Relaxed structures from a DFT study of interstitial W in GeSe (Pnma)

They can include metastable forms and reference structures, such as a clean host or a free molecule. Learned potentials proposed many of the starting structures, and made any amorphous part.

A periodic cell (24 Ge, 24 Se and 1 W atoms, charge -3, net moment 1 μB), relaxed in DD-RSH-CAM:
49
Lattice="0 -3.7969 -9.0978 0 -11.3908 0 -10.9665 0 -4.5489" pbc="T T T"
Ge -10.001 -14.224 -12.86
Ge -9.719 -10.448 -12.916
Se -9.44 -8.435 -11.427
Se -9.51 -4.768 -11.312
Se -9.562 -12.283 -11.153
Ge -6.963 -4.608 -11.094
Ge -5.992 -8.663 -10.888
Ge -7.154 -12.367 -10.729
Ge -1.437 -8.593 -9.681
Ge -1.466 -12.34 -9.643
Se -6.97 -10.455 -9.233
Se -3.739 -4.82 -9.181
Se -7.217 -2.849 -9.158
Se -3.924 -12.585 -9.143
Se -7.146 -6.428 -9.147
Se -3.91 -8.488 -9.031
Ge -9.441 -10.32 -8.524
Ge -9.519 -6.636 -8.472
Ge -9.681 -2.931 -8.42
Ge -4.174 -3.107 -7.407
Ge -4.821 -10.118 -7.173
Ge -3.97 -6.764 -7.198
Se -1.548 -10.605 -6.992
Se -9.33 -12.227 -6.887
Se -1.476 -6.63 -6.935
Se -8.966 -8.518 -6.794
Ge -6.49 -5.605 -6.797
Se -9.243 -4.769 -6.768
Se -1.673 -2.912 -6.746
Ge -6.445 -8.224 -6.349
Ge -6.871 -12.208 -5.983
Ge -0.672 -8.673 -5.557
Se -3.762 -8.699 -5.3
Ge -1.487 -12.283 -5.103
Ge -1.274 -4.829 -5.09
Se -3.777 -4.863 -4.628
Se -3.926 -12.377 -4.549
Se -7.169 -2.752 -4.478
Se -7.428 -10.462 -4.176
Ge -9.636 -2.797 -4.099
Se -7.125 -6.431 -3.973
W -5.763 -8.588 -3.796
Ge -4.067 -2.882 -2.999
Ge -4.394 -6.612 -2.844
Se -1.783 -10.354 -2.438
Ge -4.208 -9.9 -2.264
Se -1.601 -2.904 -2.284
Se -1.935 -6.694 -2.223
Ge -1.351 -0.852 -0.721

A periodic cell (24 Ge, 24 Se and 1 W atoms, charge -4), relaxed in DD-RSH-CAM:
49
Lattice="0 -3.7969 -9.0978 0 -11.3908 0 -10.9665 0 -4.5489" pbc="T T T"
Ge -9.925 -14.236 -12.888
Ge -9.737 -10.438 -12.919
Se -9.426 -8.426 -11.428
Se -9.488 -4.765 -11.303
Se -9.539 -12.293 -11.19
Ge -6.946 -4.59 -11.047
Ge -6.085 -8.665 -10.94
Ge -7.122 -12.356 -10.752
Ge -1.468 -8.595 -9.671
Ge -1.504 -12.351 -9.629
Se -7.005 -10.44 -9.252
Se -3.963 -12.629 -9.16
Se -7.167 -6.418 -9.113
Se -3.739 -4.827 -9.135
Se -7.249 -2.823 -9.145
Se -3.927 -8.455 -9.024
Ge -9.471 -10.309 -8.505
Ge -9.53 -6.622 -8.447
Ge -9.74 -2.921 -8.422
Ge -4.19 -3.105 -7.372
Ge -4.745 -10.139 -7.17
Ge -3.94 -6.758 -7.163
Se -1.507 -10.586 -7.016
Se -9.344 -12.225 -6.881
Se -1.428 -6.615 -6.937
Se -8.953 -8.52 -6.786
Se -9.324 -4.732 -6.766
Se -1.665 -2.889 -6.779
Ge -6.434 -5.669 -6.743
Ge -6.388 -8.291 -6.331
Ge -6.882 -12.192 -6.004
Ge -0.661 -8.647 -5.553
Se -3.761 -8.7 -5.31
Ge -1.454 -12.284 -5.132
Ge -1.25 -4.79 -5.113
Se -3.891 -12.378 -4.58
Se -3.737 -4.88 -4.616
Se -7.157 -2.749 -4.493
Se -7.389 -10.482 -4.181
Ge -9.614 -2.782 -4.102
Se -7.112 -6.421 -4.021
W -5.77 -8.594 -3.789
Ge -4.072 -2.889 -3.03
Ge -4.477 -6.645 -2.812
Se -1.77 -10.353 -2.43
Ge -4.246 -9.986 -2.293
Se -1.62 -2.891 -2.278
Se -1.982 -6.695 -2.193
Ge -1.358 -0.838 -0.718

A periodic cell (24 Ge, 24 Se and 1 W atoms, charge +4, net moment 2 μB), relaxed in DD-RSH-CAM:
49
Lattice="0 -3.7969 -9.0978 0 -11.3908 0 -10.9665 0 -4.5489" pbc="T T T"
Ge -10.207 -10.53 -12.903
Ge -10.222 -14.28 -12.757
Se -9.359 -8.51 -11.512
Se -9.365 -4.809 -11.338
Se -9.538 -12.311 -11.192
Ge -6.839 -4.577 -11.032
Ge -6.781 -8.465 -10.891
Ge -7.125 -12.267 -10.709
Ge -1.444 -12.403 -9.639
Ge -1.359 -4.813 -9.605
Se -7.034 -6.568 -9.261
Se -7.102 -10.371 -9.179
Se -7.097 -2.773 -9.189
Se -3.748 -8.642 -9.075
Se -3.837 -12.426 -9.017
Se -3.81 -4.857 -9.028
Ge -9.448 -6.616 -8.572
Ge -9.547 -10.421 -8.492
Ge -9.59 -2.814 -8.49
Ge -4.062 -10.513 -7.368
Ge -4.042 -6.79 -7.358
Ge -4.113 -2.958 -7.371
Se -1.511 -6.597 -6.856
Se -9.172 -4.745 -6.875
Se -9.208 -12.276 -6.82
Se -9.133 -8.508 -6.85
Se -1.524 -10.476 -6.741
Se -1.607 -2.863 -6.662
Ge -6.714 -8.197 -6.406
Ge -6.684 -4.624 -6.203
Ge -6.742 -12.211 -6.13
Ge -0.484 -8.422 -5.378
Ge -1.255 -12.319 -4.954
Ge -1.223 -4.814 -5.037
Se -3.535 -8.674 -4.671
Se -3.799 -12.435 -4.535
Se -7.286 -6.594 -4.486
Se -3.767 -4.788 -4.545
Se -7.178 -2.779 -4.531
Se -7.332 -10.438 -4.327
Ge -9.712 -2.758 -4.099
W -5.839 -8.549 -3.859
Ge -4.076 -6.668 -3
Ge -4.134 -10.582 -2.939
Ge -4.12 -2.924 -2.804
Se -1.76 -10.506 -2.211
Se -1.749 -6.735 -2.25
Se -1.622 -2.89 -2.22
Ge -1.319 -4.794 -0.595

A periodic cell (24 Ge, 24 Se and 1 W atoms, charge +2), relaxed in DD-RSH-CAM:
49
Lattice="0 -3.7969 -9.0978 0 -11.3908 0 -10.9665 0 -4.5489" pbc="T T T"
Ge -10.075 -10.509 -12.926
Ge -10.114 -14.284 -12.835
Se -9.362 -8.512 -11.455
Se -9.366 -4.803 -11.364
Se -9.527 -12.312 -11.213
Ge -6.837 -4.502 -11.184
Ge -7.104 -12.232 -10.768
Ge -6.766 -8.466 -10.831
Ge -1.412 -8.626 -9.668
Ge -1.488 -12.407 -9.636
Ge -1.396 -4.809 -9.581
Se -7.076 -6.539 -9.312
Se -7.087 -2.783 -9.252
Se -7.11 -10.392 -9.151
Se -3.875 -12.459 -8.992
Se -3.808 -8.629 -8.967
Se -3.805 -4.905 -8.913
Ge -9.569 -2.835 -8.556
Ge -9.434 -6.718 -8.54
Ge -9.535 -10.401 -8.44
Ge -4.071 -10.568 -7.306
Ge -4.111 -2.985 -7.303
Ge -3.925 -6.823 -7.177
Se -9.228 -4.776 -6.923
Se -9.244 -12.324 -6.84
Se -1.525 -10.471 -6.778
Se -9.036 -8.531 -6.796
Se -1.383 -6.591 -6.841
Se -1.557 -2.85 -6.715
Ge -6.627 -7.79 -6.278
Ge -6.769 -4.749 -6.271
Ge -6.789 -12.215 -6.14
Ge -0.467 -8.415 -5.325
Ge -1.162 -4.767 -5.054
Ge -1.218 -12.298 -5.02
Se -3.553 -8.706 -4.738
Se -3.764 -12.452 -4.582
Se -3.721 -4.785 -4.618
Se -7.178 -2.81 -4.569
Se -7.292 -10.513 -4.276
Se -7.337 -6.457 -4.298
Ge -9.686 -2.775 -4.096
W -5.906 -8.505 -3.899
Ge -4.161 -6.72 -3.16
Ge -4.177 -10.582 -2.985
Ge -4.148 -2.929 -2.865
Se -1.812 -10.53 -2.196
Se -1.88 -6.739 -2.242
Se -1.678 -2.9 -2.187

A periodic cell (24 Ge, 24 Se and 1 W atoms, charge -4, net moment 2 μB), relaxed in DD-RSH-CAM:
49
Lattice="0 -3.7969 -9.0978 0 -11.3908 0 -10.9665 0 -4.5489" pbc="T T T"
Ge -9.875 -14.225 -12.957
Ge -9.71 -10.42 -12.916
Se -9.465 -8.417 -11.4
Se -9.482 -4.748 -11.358
Se -9.535 -12.316 -11.211
Ge -6.901 -4.643 -11.122
Ge -5.987 -8.71 -10.9
Ge -7.132 -12.355 -10.741
Ge -1.549 -12.401 -9.631
Ge -1.446 -8.584 -9.648
Se -3.983 -12.598 -9.18
Se -7.006 -10.454 -9.228
Se -7.217 -2.865 -9.2
Se -7.172 -6.445 -9.136
Se -3.752 -4.84 -9.141
Se -3.904 -8.448 -8.99
Ge -9.482 -10.343 -8.512
Ge -9.535 -6.648 -8.463
Ge -9.691 -2.936 -8.431
Ge -4.178 -3.074 -7.419
Ge -4.836 -10.071 -7.163
Ge -3.954 -6.738 -7.13
Se -1.518 -10.582 -7.005
Se -9.304 -12.253 -6.882
Se -1.461 -6.6 -6.901
Se -8.99 -8.533 -6.785
Ge -6.499 -5.603 -6.816
Se -9.282 -4.76 -6.776
Se -1.669 -2.884 -6.769
Ge -6.471 -8.192 -6.344
Ge -6.815 -12.272 -6.002
Ge -0.69 -8.662 -5.532
Se -3.758 -8.703 -5.302
Ge -1.468 -12.258 -5.129
Ge -1.252 -4.765 -5.099
Se -3.74 -4.846 -4.585
Se -3.915 -12.344 -4.543
Se -7.167 -2.783 -4.472
Se -7.307 -10.505 -4.194
Ge -9.643 -2.791 -4.096
Se -7.126 -6.346 -3.953
W -5.76 -8.491 -3.818
Ge -4.072 -2.855 -2.98
Ge -4.347 -6.633 -2.799
Se -1.823 -10.353 -2.438
Ge -4.371 -10.185 -2.285
Se -1.613 -2.891 -2.264
Se -1.927 -6.696 -2.19
Ge -1.371 -0.819 -0.725

A periodic cell (24 Ge, 24 Se and 1 W atoms, charge -3, net moment 1 μB), relaxed in DD-RSH-CAM:
49
Lattice="0 -3.7969 -9.0978 0 -11.3908 0 -10.9665 0 -4.5489" pbc="T T T"
Ge -9.887 -14.191 -12.937
Ge -9.741 -10.408 -12.888
Se -9.485 -8.418 -11.371
Se -9.491 -4.741 -11.357
Se -9.553 -12.304 -11.182
Ge -6.934 -4.658 -11.15
Ge -5.897 -8.648 -10.811
Ge -7.143 -12.313 -10.742
Ge -1.4 -8.593 -9.668
Ge -1.521 -12.412 -9.632
Se -3.959 -12.602 -9.188
Se -7.011 -10.44 -9.204
Se -7.148 -6.457 -9.172
Se -3.743 -4.825 -9.159
Se -7.178 -2.85 -9.223
Se -3.884 -8.489 -9.002
Ge -9.487 -10.355 -8.497
Ge -9.533 -6.67 -8.51
Ge -9.635 -2.924 -8.454
Ge -4.188 -3.05 -7.424
Ge -3.971 -6.689 -7.239
Ge -4.87 -10.07 -7.143
Se -1.55 -10.59 -6.963
Se -9.285 -12.26 -6.866
Se -1.491 -6.625 -6.911
Se -9.002 -8.527 -6.803
Ge -6.551 -5.581 -6.826
Se -9.244 -4.791 -6.815
Se -1.685 -2.897 -6.765
Ge -6.494 -8.166 -6.382
Ge -6.807 -12.254 -5.982
Ge -0.704 -8.677 -5.515
Se -3.785 -8.71 -5.281
Ge -1.48 -12.278 -5.111
Ge -1.27 -4.799 -5.109
Se -3.758 -4.877 -4.589
Se -3.941 -12.375 -4.512
Se -7.172 -2.768 -4.444
Se -7.313 -10.463 -4.192
Ge -9.649 -2.799 -4.077
Se -7.172 -6.319 -3.964
W -5.802 -8.44 -3.851
Ge -4.053 -2.9 -2.974
Ge -4.299 -6.617 -2.766
Se -1.816 -10.379 -2.42
Ge -4.35 -10.199 -2.3
Se -1.589 -2.92 -2.27
Se -1.889 -6.71 -2.207
Ge -1.342 -0.855 -0.711

A periodic cell (24 Ge, 24 Se and 1 W atoms, charge +1, net moment 3 μB), relaxed in DD-RSH-CAM:
49
Lattice="0 -3.7969 -9.0978 0 -11.3908 0 -10.9665 0 -4.5489" pbc="T T T"
Ge -9.823 -14.262 -13.071
Ge -9.883 -10.539 -13.067
Se -9.378 -8.541 -11.507
Se -9.437 -4.793 -11.465
Se -9.529 -12.358 -11.328
Ge -6.909 -4.62 -11.103
Ge -7.137 -12.279 -10.761
Ge -6.805 -8.468 -10.845
Ge -1.473 -12.421 -9.592
Ge -1.417 -8.519 -9.588
Ge -1.434 -4.671 -9.64
Se -7.137 -6.566 -9.266
Se -7.171 -10.418 -9.179
Se -7.168 -2.822 -9.24
Se -3.89 -12.385 -8.963
Se -3.837 -4.809 -8.995
Se -3.824 -8.568 -8.932
Ge -9.498 -6.747 -8.5
Ge -9.624 -2.854 -8.477
Ge -9.581 -10.418 -8.397
Ge -4.055 -10.492 -7.266
Ge -4.168 -2.944 -7.328
Ge -3.944 -6.736 -7.149
Se -1.401 -6.579 -6.882
Se -9.195 -4.798 -6.877
Se -9.208 -12.335 -6.791
Se -1.532 -10.53 -6.848
Se -9.01 -8.566 -6.77
Se -1.678 -2.842 -6.698
Ge -6.53 -7.902 -6.286
Ge -6.712 -4.787 -6.264
Ge -6.7 -12.282 -6.103
Ge -0.583 -8.508 -5.411
Ge -1.179 -4.745 -5.097
Ge -1.353 -12.315 -5.024
Se -3.494 -8.498 -4.901
Se -3.871 -12.392 -4.52
Se -3.71 -4.779 -4.531
Se -7.158 -2.862 -4.548
Se -7.249 -10.543 -4.293
Se -7.261 -6.524 -4.301
Ge -9.695 -2.809 -4.154
W -5.751 -8.571 -3.833
Ge -3.953 -6.785 -3.128
Ge -4.137 -2.897 -2.827
Ge -4.372 -10.659 -2.714
Se -1.896 -10.408 -2.269
Se -1.672 -2.843 -2.18
Se -1.735 -6.687 -2.149

A periodic cell (24 Ge, 24 Se and 1 W atoms, charge +3, net moment 3 μB), relaxed in DD-RSH-CAM:
49
Lattice="0 -3.7969 -9.0978 0 -11.3908 0 -10.9665 0 -4.5489" pbc="T T T"
Ge -9.827 -10.493 -13.085
Ge -9.797 -14.219 -13.041
Se -9.351 -8.494 -11.542
Se -9.33 -4.727 -11.444
Se -9.528 -12.331 -11.312
Ge -6.838 -8.482 -10.824
Ge -6.854 -4.637 -10.837
Ge -7.196 -12.295 -10.562
Ge -1.373 -8.566 -9.58
Ge -1.423 -12.407 -9.532
Ge -1.398 -4.803 -9.533
Se -7.165 -6.578 -9.189
Se -7.263 -10.354 -9.088
Se -3.835 -8.635 -9.071
Se -3.867 -4.811 -9.086
Se -3.874 -12.414 -9.024
Se -7.243 -2.798 -9.029
Ge -9.613 -6.57 -8.532
Ge -9.723 -10.422 -8.431
Ge -9.724 -2.821 -8.327
Ge -4.102 -6.745 -7.37
Ge -4.195 -2.941 -7.392
Ge -4.084 -10.496 -7.346
Se -1.538 -6.604 -6.954
Se -1.543 -10.541 -6.894
Se -9.329 -8.474 -6.852
Se -9.193 -4.758 -6.764
Se -1.715 -2.876 -6.751
Se -9.225 -12.257 -6.73
Ge -6.846 -8.449 -6.355
Ge -6.682 -12.3 -6.187
Ge -6.653 -4.674 -6.163
Ge -0.632 -8.534 -5.514
Ge -1.199 -4.782 -5.162
Ge -1.261 -12.361 -5.101
Se -3.482 -8.59 -4.853
Se -7.244 -10.316 -4.569
Se -3.792 -12.396 -4.493
Se -7.217 -6.678 -4.483
Se -3.715 -4.798 -4.496
Se -7.103 -2.791 -4.511
Ge -9.644 -2.744 -4.144
W -5.692 -8.545 -3.523
Ge -3.927 -10.421 -3.065
Ge -3.876 -6.748 -3.043
Ge -4.097 -2.915 -2.753
Se -1.682 -10.479 -2.196
Se -1.636 -6.723 -2.17
Se -1.629 -2.882 -2.153

A periodic cell (24 Ge, 24 Se and 1 W atoms, charge +2), relaxed in DD-RSH-CAM:
49
Lattice="0 -3.7969 -9.0978 0 -11.3908 0 -10.9665 0 -4.5489" pbc="T T T"
Ge -9.657 -10.332 -13.022
Ge -9.94 -14.125 -12.776
Ge -10.08 -6.584 -12.741
Se -9.437 -4.657 -11.178
Se -9.464 -12.049 -11.123
Se -9.58 -8.662 -11.059
Ge -6.862 -4.596 -10.838
Ge -6.872 -12.157 -10.714
Ge -6.917 -8.415 -10.73
Se -3.729 -12.614 -9.392
Se -3.734 -8.628 -9.262
Se -3.5 -4.87 -9.217
Se -7.074 -6.492 -9.088
Se -7.132 -2.706 -9.102
Se -6.952 -10.285 -8.962
Ge -9.539 -6.537 -8.549
Ge -9.595 -2.752 -8.539
Ge -9.247 -10.298 -8.185
Ge -4.088 -10.635 -7.694
Ge -4.185 -6.704 -7.632
Ge -4.154 -3.023 -7.628
Se -1.59 -10.838 -7.418
Se -9.293 -4.636 -6.86
Se -9.259 -12.279 -6.711
Se -9.191 -8.352 -6.713
Se -1.719 -6.687 -6.679
Se -1.666 -3.042 -6.744
Ge -6.771 -8.418 -5.981
Ge -6.867 -4.522 -6.043
Ge -6.9 -12.26 -5.774
Ge -1.655 -12.415 -5.439
W -0.166 -10.399 -5.207
Ge -1.653 -8.486 -5.077
Ge -1.391 -4.808 -4.892
Se -3.933 -12.481 -4.64
Se -3.88 -4.852 -4.452
Se -3.982 -8.649 -4.43
Se -7.16 -6.459 -4.401
Se -7.415 -10.25 -4.262
Se -7.489 -2.807 -4.249
Ge -3.948 -10.645 -2.836
Se -1.366 -10.581 -2.834
Ge -4.12 -2.928 -2.808
Ge -4.167 -6.698 -2.717
Se -1.588 -6.749 -2.391
Se -1.575 -2.94 -2.411
Ge -0.893 -1.001 -0.908
Ge -1.171 -8.696 -0.812
Ge -1.223 -4.807 -0.687

A periodic cell (24 Ge, 24 Se and 1 W atoms), relaxed in DD-RSH-CAM:
49
Lattice="0 -3.7969 -9.0978 0 -11.3908 0 -10.9665 0 -4.5489" pbc="T T T"
Ge -9.773 -14.237 -13.12
Ge -9.886 -10.533 -13.138
Se -9.379 -8.531 -11.572
Se -9.444 -12.322 -11.41
Se -9.479 -4.77 -11.439
Ge -6.964 -4.67 -11.108
Ge -7.009 -12.279 -10.922
Ge -6.709 -8.405 -10.849
Ge -1.517 -12.341 -9.649
Ge -1.508 -8.63 -9.627
Ge -1.433 -4.769 -9.565
Se -7.102 -10.418 -9.284
Se -7.148 -2.792 -9.335
Se -7.176 -6.504 -9.186
Se -3.929 -12.42 -8.997
Se -3.891 -4.846 -8.952
Se -3.921 -8.556 -8.896
Ge -9.622 -2.833 -8.55
Ge -9.562 -10.42 -8.5
Ge -9.506 -6.741 -8.474
Ge -4.131 -10.532 -7.276
Ge -4.17 -2.942 -7.293
Ge -4.007 -6.71 -7.151
Se -9.245 -12.308 -6.864
Se -9.256 -4.741 -6.878
Se -1.603 -10.496 -6.821
Se -9.038 -8.622 -6.814
Se -1.438 -6.616 -6.82
Se -1.667 -2.861 -6.775
Ge -6.495 -7.962 -6.34
Ge -6.761 -4.693 -6.261
Ge -6.768 -12.208 -6.143
Ge -0.433 -8.504 -5.436
Ge -1.341 -12.348 -5.093
Ge -1.238 -4.753 -5.089
Se -3.837 -12.45 -4.571
Se -3.756 -4.806 -4.628
Se -7.23 -2.794 -4.593
Se -3.368 -8.753 -4.453
Se -7.255 -6.513 -4.421
Se -7.228 -10.525 -4.273
Ge -9.777 -2.78 -4.135
W -5.604 -8.541 -3.991
Ge -4.149 -2.978 -2.943
Ge -4.551 -6.397 -2.786
Ge -4.29 -10.756 -2.711
Se -1.791 -10.518 -2.18
Se -2.039 -6.665 -2.189
Se -1.73 -2.892 -2.16

A periodic cell (24 Ge, 24 Se and 1 W atoms, charge -2), relaxed in DD-RSH-CAM:
49
Lattice="0 -3.7969 -9.0978 0 -11.3908 0 -10.9665 0 -4.5489" pbc="T T T"
Se -9.524 -8.443 -11.666
Se -9.382 -12.286 -11.575
Se -9.346 -4.536 -11.549
Ge -6.971 -12.083 -10.892
Ge -7.119 -8.346 -10.818
Ge -6.945 -4.721 -10.842
Ge -1.387 -12.481 -9.551
Ge -1.526 -4.943 -9.388
Se -3.95 -12.427 -9.25
Se -7.655 -10.298 -9.194
Se -4.002 -8.737 -9.2
Se -7.635 -6.521 -9.22
Se -4.079 -5.026 -9.19
Se -7.119 -2.653 -9.224
Ge -1.456 -8.652 -8.77
Ge -10.531 -6.355 -8.436
Ge -9.986 -10.434 -8.224
Ge -9.279 -2.593 -8.146
Ge -4.18 -2.998 -7.55
Ge -4.137 -10.611 -7.481
Ge -4.295 -6.9 -7.447
Se -1.728 -2.955 -7.301
Se -1.658 -10.749 -7.089
Se -1.784 -6.907 -6.925
Se -9.465 -8.447 -6.834
Se -8.88 -12.134 -6.634
Se -9.053 -4.457 -6.622
Ge -6.936 -8.39 -6.446
Ge -6.623 -4.525 -6.071
Ge -6.292 -12.159 -5.993
Ge -1.093 -4.263 -5.25
Ge -0.519 -8.411 -5.124
Se -3.5 -4.788 -4.655
Se -7.163 -6.568 -4.625
Se -3.621 -12.225 -4.461
W -1.324 -10.71 -4.536
Se -6.917 -10.172 -4.537
Se -3.364 -8.925 -4.536
Ge -0.658 -1.844 -4.439
Se -6.937 -2.704 -4.27
Ge -9.52 -2.617 -4.307
Ge -9.473 -10.318 -4.216
Ge -9.685 -6.623 -4.192
Ge -3.792 -6.827 -3.057
Ge -3.899 -2.901 -2.906
Ge -4.414 -10.482 -2.752
Se -1.503 -2.929 -2.208
Se -1.931 -10.631 -2.065
Se -1.534 -6.709 -2.142

A periodic cell (24 Ge, 24 Se and 1 W atoms, charge -4), relaxed in DD-RSH-CAM:
49
Lattice="0 -3.7969 -9.0978 0 -11.3908 0 -10.9665 0 -4.5489" pbc="T T T"
Se -9.951 -4.569 -12.307
Se -9.784 -12.26 -12.115
Se -10.097 -8.503 -11.982
Ge -7.729 -4.705 -11.262
Ge -7.488 -12.17 -11.145
Ge -7.789 -8.537 -11.006
Ge -10.859 -12.102 -9.766
Se -7.589 -2.769 -9.557
Se -8.209 -6.519 -9.511
Se -8.064 -10.431 -9.363
Se -4.402 -8.58 -9.379
Se -4.358 -12.366 -9.298
Se -4.456 -4.857 -9.348
Ge -1.807 -4.9 -9.057
Ge -1.68 -8.653 -8.936
Ge -1.77 -12.422 -8.791
Ge -10.544 -6.218 -8.621
Ge -9.74 -2.614 -8.403
Ge -10.343 -10.17 -7.828
Ge -4.795 -10.447 -7.607
Ge -4.837 -6.695 -7.636
Ge -4.724 -2.981 -7.576
Se -2.396 -10.541 -6.952
Se -2.415 -6.816 -6.909
Se -8.436 -12.433 -6.766
Se -8.214 -8.356 -6.803
Se -8.183 -4.668 -6.755
Se -2.324 -2.933 -6.794
Ge -5.952 -8.519 -5.769
Ge -5.936 -4.713 -5.786
Ge -5.764 -12.324 -5.622
Ge -1.348 -4.95 -5.647
Ge -9.305 -10.381 -5.256
Ge -0.418 -8.395 -5.292
Ge -8.925 -6.615 -5.083
Ge -9.109 -2.798 -5.001
W -1.559 -10.481 -4.501
Se -3.471 -12.321 -4.215
Se -6.736 -10.421 -4.213
Se -3.474 -8.685 -4.089
Se -6.465 -6.579 -4.113
Se -3.271 -4.941 -4.07
Se -6.56 -2.838 -4.101
Ge -4.183 -10.529 -2.515
Ge -3.602 -2.956 -2.484
Ge -3.484 -6.837 -2.328
Se -1.697 -10.549 -1.838
Se -1.239 -2.93 -1.668
Se -1.108 -6.862 -1.568

A periodic cell (24 Ge and 24 Se atoms), relaxed in HSE06:
48
Lattice="0 -3.7969 -9.0978 0 -11.3908 0 -10.9665 0 -4.5489" pbc="T T T"
Se -9.285 -12.309 -11.455
Se -9.311 -8.502 -11.437
Se -9.28 -4.697 -11.447
Ge -6.811 -12.263 -10.829
Ge -6.829 -8.469 -10.835
Ge -6.814 -4.684 -10.819
Ge -1.318 -12.384 -9.618
Ge -1.323 -8.572 -9.619
Ge -1.344 -4.787 -9.601
Se -7.147 -10.371 -9.155
Se -7.145 -2.785 -9.153
Se -7.174 -6.59 -9.148
Se -3.777 -12.397 -9.034
Se -3.78 -8.612 -9.031
Se -3.802 -4.804 -9.036
Ge -9.6 -10.412 -8.563
Ge -9.633 -6.602 -8.552
Ge -9.605 -2.808 -8.571
Ge -4.101 -6.72 -7.36
Ge -4.117 -2.912 -7.36
Ge -4.096 -10.512 -7.35
Se -9.259 -12.306 -6.89
Se -9.274 -8.503 -6.889
Se -9.283 -4.695 -6.885
Se -1.618 -10.485 -6.774
Se -1.625 -6.684 -6.768
Se -1.645 -2.884 -6.761
Ge -6.793 -12.272 -6.26
Ge -6.806 -8.467 -6.27
Ge -6.818 -4.674 -6.263
Ge -1.288 -12.375 -5.086
Ge -1.265 -8.582 -5.099
Ge -1.292 -4.778 -5.09
Se -7.127 -10.376 -4.591
Se -7.16 -6.581 -4.596
Se -7.156 -2.783 -4.59
Se -3.757 -12.41 -4.508
Se -3.719 -8.6 -4.512
Se -3.757 -4.811 -4.51
Ge -9.6 -10.408 -4.047
Ge -9.623 -6.612 -4.025
Ge -9.629 -2.802 -4.017
Ge -4.098 -10.504 -2.846
Ge -4.085 -6.724 -2.835
Ge -4.125 -2.925 -2.843
Se -1.647 -10.495 -2.187
Se -1.629 -6.687 -2.191
Se -1.665 -2.879 -2.191

A periodic cell (24 Ge and 24 Se atoms), relaxed in DD-RSH-CAM:
48
Lattice="0 -3.7969 -9.0978 0 -11.3908 0 -10.9665 0 -4.5489" pbc="T T T"
Se -9.288 -12.305 -11.445
Se -9.314 -8.497 -11.433
Se -9.28 -4.695 -11.437
Ge -6.801 -12.261 -10.822
Ge -6.818 -8.462 -10.831
Ge -6.801 -4.679 -10.815
Ge -1.308 -12.384 -9.617
Ge -1.315 -8.575 -9.619
Ge -1.34 -4.783 -9.603
Se -7.153 -10.365 -9.15
Se -7.18 -6.583 -9.14
Se -7.146 -2.784 -9.143
Se -3.779 -12.397 -9.037
Se -3.782 -8.611 -9.035
Se -3.806 -4.809 -9.036
Ge -9.616 -10.411 -8.557
Ge -9.618 -2.804 -8.567
Ge -9.651 -6.599 -8.542
Ge -4.113 -6.724 -7.355
Ge -4.131 -2.913 -7.359
Ge -4.105 -10.511 -7.349
Se -9.262 -12.303 -6.881
Se -9.28 -8.503 -6.878
Se -9.286 -4.69 -6.876
Se -1.615 -10.486 -6.777
Se -1.621 -6.682 -6.776
Se -1.645 -2.885 -6.764
Ge -6.78 -12.267 -6.256
Ge -6.797 -8.46 -6.27
Ge -6.807 -4.674 -6.257
Ge -1.276 -12.376 -5.085
Ge -1.242 -8.579 -5.109
Ge -1.281 -4.778 -5.091
Se -7.128 -10.368 -4.588
Se -7.164 -6.58 -4.589
Se -7.158 -2.782 -4.585
Se -3.758 -12.409 -4.511
Se -3.723 -8.602 -4.509
Se -3.758 -4.814 -4.512
Ge -9.61 -10.405 -4.041
Ge -9.644 -6.612 -4.022
Ge -9.642 -2.795 -4.016
Ge -4.113 -10.507 -2.843
Ge -4.1 -6.725 -2.832
Ge -4.139 -2.926 -2.845
Se -1.647 -10.489 -2.196
Se -1.628 -6.692 -2.199
Se -1.666 -2.88 -2.192
